Relaxed structures: Y2H2ClI3

In Y2H2ClI3, every Y atom was replaced by La, Lu or Bi. Each began in the structure of Y2H2ClI3, and the atoms and the lattice relaxed within its symmetry.

Y2H2ClI3 (P3m1), relaxed in LDA (GPAW):
{"group": "P3m1", "cell": {"a": 3.845, "c": 14.354}, "sites": [["Cl", "1a", 0, 0, 0.3655], ["H", "1a", 0, 0, 0.0054], ["H", "1c", "2/3", "1/3", 0.4831], ["I", "1a", 0, 0, 0.6254], ["I", "1c", "2/3", "1/3", 0.1509], ["I", "1c", "2/3", "1/3", 0.86], ["Y", "1b", "1/3", "2/3", 0.0056], ["Y", "1b", "1/3", "2/3", 0.4787]]}

La2H2ClI3 (P3m1), relaxed in rVV10 (our DFT code):
{"group": "P3m1", "cell": {"a": 4.205, "c": 14.753}, "sites": [["Cl", "1a", 0, 0, 0.3618], ["H", "1a", 0, 0, 0.0063], ["H", "1c", "2/3", "1/3", 0.4807], ["I", "1a", 0, 0, 0.6296], ["I", "1c", "2/3", "1/3", 0.1573], ["I", "1c", "2/3", "1/3", 0.8552], ["La", "1b", "1/3", "2/3", 0.0063], ["La", "1b", "1/3", "2/3", 0.4773]]}

La2H2ClI3 (P3m1), relaxed in r2SCAN+D3(BJ) (our DFT code):
{"group": "P3m1", "cell": {"a": 4.177, "c": 14.915}, "sites": [["Cl", "1a", 0, 0, 0.365], ["H", "1a", 0, 0, 0.0059], ["H", "1c", "2/3", "1/3", 0.4814], ["I", "1a", 0, 0, 0.6266], ["I", "1c", "2/3", "1/3", 0.1531], ["I", "1c", "2/3", "1/3", 0.8586], ["La", "1b", "1/3", "2/3", 0.0058], ["La", "1b", "1/3", "2/3", 0.4781]]}

Lu2H2ClI3 (P3m1), relaxed in LDA (GPAW):
{"group": "P3m1", "cell": {"a": 3.761, "c": 14.347}, "sites": [["Cl", "1a", 0, 0, 0.3664], ["H", "1a", 0, 0, 0.0053], ["H", "1c", "2/3", "1/3", 0.4831], ["I", "1a", 0, 0, 0.6241], ["I", "1c", "2/3", "1/3", 0.149], ["I", "1c", "2/3", "1/3", 0.8618], ["Lu", "1b", "1/3", "2/3", 0.0056], ["Lu", "1b", "1/3", "2/3", 0.4792]]}

Bi2H2ClI3 (P3m1), unstable to distortion according to a learned potential, relaxed in rVV10 (our DFT code):
{"group": "P3m1", "cell": {"a": 4.076, "c": 14.971}, "sites": [["Bi", "1b", "1/3", "2/3", 0.007], ["Bi", "1b", "1/3", "2/3", 0.4802], ["Cl", "1a", 0, 0, 0.3584], ["H", "1a", 0, 0, 0.0057], ["H", "1c", "2/3", "1/3", 0.4803], ["I", "1a", 0, 0, 0.6314], ["I", "1c", "2/3", "1/3", 0.1581], ["I", "1c", "2/3", "1/3", 0.8534]]}

Bi2H2ClI3 (P3m1), unstable to distortion according to a learned potential, relaxed in r2SCAN+D3(BJ) (our DFT code):
{"group": "P3m1", "cell": {"a": 4.017, "c": 15.079}, "sites": [["Bi", "1b", "1/3", "2/3", 0.0062], ["Bi", "1b", "1/3", "2/3", 0.4812], ["Cl", "1a", 0, 0, 0.3622], ["H", "1a", 0, 0, 0.0052], ["H", "1c", "2/3", "1/3", 0.4811], ["I", "1a", 0, 0, 0.6281], ["I", "1c", "2/3", "1/3", 0.1532], ["I", "1c", "2/3", "1/3", 0.8572]]}

Bi2H2ClI3 (P3m1), unstable to distortion according to a learned potential, relaxed in LDA (GPAW):
{"group": "P3m1", "cell": {"a": 3.956, "c": 14.553}, "sites": [["Bi", "1b", "1/3", "2/3", 0.0062], ["Bi", "1b", "1/3", "2/3", 0.481], ["Cl", "1a", 0, 0, 0.3591], ["H", "1a", 0, 0, 0.0049], ["H", "1c", "2/3", "1/3", 0.4812], ["I", "1a", 0, 0, 0.6319], ["I", "1c", "2/3", "1/3", 0.1569], ["I", "1c", "2/3", "1/3", 0.8532]]}

La2H2ClI3 (P3m1), held on the lattice of Y2H2ClI3, relaxed in HSE06+D3 (VASP):
{"group": "P3m1", "cell": {"a": 3.918, "c": 15.196}, "sites": [["Cl", "1a", 0, 0, 0.3629], ["H", "1a", 0, 0, 0.004], ["H", "1c", "2/3", "1/3", 0.4854], ["I", "1a", 0, 0, 0.6295], ["I", "1c", "2/3", "1/3", 0.1529], ["I", "1c", "2/3", "1/3", 0.8553], ["La", "1b", "1/3", "2/3", 0.0042], ["La", "1b", "1/3", "2/3", 0.4804]]}

La2H2ClI3 (P3m1), held on the lattice of Y2H2ClI3, relaxed in rVV10 (our DFT code):
{"group": "P3m1", "cell": {"a": 3.958, "c": 14.758}, "sites": [["Cl", "1a", 0, 0, 0.3564], ["H", "1a", 0, 0, 0.0053], ["H", "1c", "2/3", "1/3", 0.4832], ["I", "1a", 0, 0, 0.6346], ["I", "1c", "2/3", "1/3", 0.161], ["I", "1c", "2/3", "1/3", 0.8497], ["La", "1b", "1/3", "2/3", 0.0056], ["La", "1b", "1/3", "2/3", 0.4786]]}

La2H2ClI3 (P3m1), held on the lattice of Y2H2ClI3, relaxed in r2SCAN+D3(BJ) (our DFT code):
{"group": "P3m1", "cell": {"a": 3.928, "c": 14.864}, "sites": [["Cl", "1a", 0, 0, 0.3589], ["H", "1a", 0, 0, 0.005], ["H", "1c", "2/3", "1/3", 0.4837], ["I", "1a", 0, 0, 0.6322], ["I", "1c", "2/3", "1/3", 0.1577], ["I", "1c", "2/3", "1/3", 0.8524], ["La", "1b", "1/3", "2/3", 0.0052], ["La", "1b", "1/3", "2/3", 0.4793]]}

La2H2ClI3 (P3m1), held on the lattice of Y2H2ClI3, relaxed in LDA (GPAW):
{"group": "P3m1", "cell": {"a": 3.845, "c": 14.354}, "sites": [["Cl", "1a", 0, 0, 0.3563], ["H", "1a", 0, 0, 0.0047], ["H", "1c", "2/3", "1/3", 0.4855], ["I", "1a", 0, 0, 0.6347], ["I", "1c", "2/3", "1/3", 0.1602], ["I", "1c", "2/3", "1/3", 0.8491], ["La", "1b", "1/3", "2/3", 0.0049], ["La", "1b", "1/3", "2/3", 0.4791]]}
